Relaxed structures: In2GaAlSb4

In In2GaAlSb4, every Sb atom was replaced by N, P or As. Each began in the structure of In2GaAlSb4, and the atoms and the lattice relaxed within its symmetry.

In2GaAlSb4 (P-4m2), relaxed in SCAN (VASP):
{"group": "P-4m2", "cell": {"a": 4.484, "c": 12.655}, "sites": [["Al", "1c", 0.5, 0.5, 0.5], ["Ga", "1b", 0.5, 0.5, 0], ["In", "2e", 0, 0, 0.2485], ["Sb", "2g", 0, 0.5, 0.1161], ["Sb", "2g", 0, 0.5, 0.6178]]}

In2GaAlN4 (P-4m2), relaxed in r2SCAN (VASP):
{"group": "P-4m2", "cell": {"a": 3.319, "c": 9.516}, "sites": [["Al", "1c", 0.5, 0.5, 0.5], ["Ga", "1b", 0.5, 0.5, 0], ["In", "2e", 0, 0, 0.2544], ["N", "2g", 0, 0.5, 0.1121], ["N", "2g", 0, 0.5, 0.6024]]}

In2GaAlN4 (P-4m2), relaxed in PBEsol (Quantum ESPRESSO):
{"group": "P-4m2", "cell": {"a": 3.314, "c": 9.472}, "sites": [["Al", "1c", 0.5, 0.5, 0.5], ["Ga", "1b", 0.5, 0.5, 0], ["In", "2e", 0, 0, 0.2541], ["N", "2g", 0, 0.5, 0.1123], ["N", "2g", 0, 0.5, 0.6034]]}

In2GaAlN4 (P-4m2), relaxed in LDA (VASP):
{"group": "P-4m2", "cell": {"a": 3.291, "c": 9.411}, "sites": [["Al", "1c", 0.5, 0.5, 0.5], ["Ga", "1b", 0.5, 0.5, 0], ["In", "2e", 0, 0, 0.2538], ["N", "2g", 0, 0.5, 0.1116], ["N", "2g", 0, 0.5, 0.6034]]}

In2GaAlN4 (P-4m2), relaxed in SCAN (VASP):
{"group": "P-4m2", "cell": {"a": 3.306, "c": 9.524}, "sites": [["Al", "1c", 0.5, 0.5, 0.5], ["Ga", "1b", 0.5, 0.5, 0], ["In", "2e", 0, 0, 0.2544], ["N", "2g", 0, 0.5, 0.1124], ["N", "2g", 0, 0.5, 0.6026]]}

In2GaAlP4 (P-4m2), relaxed in SCAN (VASP):
{"group": "P-4m2", "cell": {"a": 3.995, "c": 11.395}, "sites": [["Al", "1c", 0.5, 0.5, 0.5], ["Ga", "1b", 0.5, 0.5, 0], ["In", "2e", 0, 0, 0.2502], ["P", "2g", 0, 0.5, 0.1148], ["P", "2g", 0, 0.5, 0.6138]]}

In2GaAlAs4 (P-4m2), relaxed in SCAN (VASP):
{"group": "P-4m2", "cell": {"a": 4.158, "c": 11.727}, "sites": [["Al", "1c", 0.5, 0.5, 0.5], ["As", "2g", 0, 0.5, 0.1155], ["As", "2g", 0, 0.5, 0.6142], ["Ga", "1b", 0.5, 0.5, 0], ["In", "2e", 0, 0, 0.2503]]}

In2GaAlAs4 (P-4m2), held on the lattice of In2GaAlSb4, relaxed in SCAN (VASP):
{"group": "P-4m2", "cell": {"a": 4.485, "c": 12.65}, "sites": [["Al", "1c", 0.5, 0.5, 0.5], ["As", "2g", 0, 0.5, 0.1182], ["As", "2g", 0, 0.5, 0.6142], ["Ga", "1b", 0.5, 0.5, 0], ["In", "2e", 0, 0, 0.2523]]}
